Relaxed structures: Co2Pt2Ni7

In Co2Pt2Ni7, every Co atom was replaced by Mn, Fe or Pd. Each began in the structure of Co2Pt2Ni7, and the atoms and the lattice relaxed within its symmetry.

Co2Pt2Ni7 (C2/m), spin-polarized, relaxed in PBEsol (VASP):
{"group": "C2/m", "cell": {"a": 7.916, "b": 3.572, "c": 9.145, "beta": 105.45}, "sites": [["Co", "4i", 0.1376, 0.5, 0.4585], ["Ni", "2a", 0, 0, 0], ["Ni", "4i", 0.0423, 0.5, 0.8035], ["Ni", "4i", 0.0904, 0, 0.6268], ["Ni", "4i", 0.1789, 0, 0.2859], ["Pt", "4i", 0.2268, 0.5, 0.1014]]}

Pd2Pt2Ni7 (C2/m), held on the lattice of Co2Pt2Ni7, spin-polarized, relaxed in PBEsol (VASP):
{"group": "C2/m", "cell": {"a": 7.916, "b": 3.572, "c": 9.145, "beta": 105.45}, "sites": [["Ni", "2a", 0, 0, 0], ["Ni", "4i", 0.0478, 0.5, 0.8159], ["Ni", "4i", 0.09, 0, 0.6393], ["Ni", "4i", 0.1788, 0, 0.2713], ["Pd", "4i", 0.134, 0.5, 0.4494], ["Pt", "4i", 0.2242, 0.5, 0.0974]]}
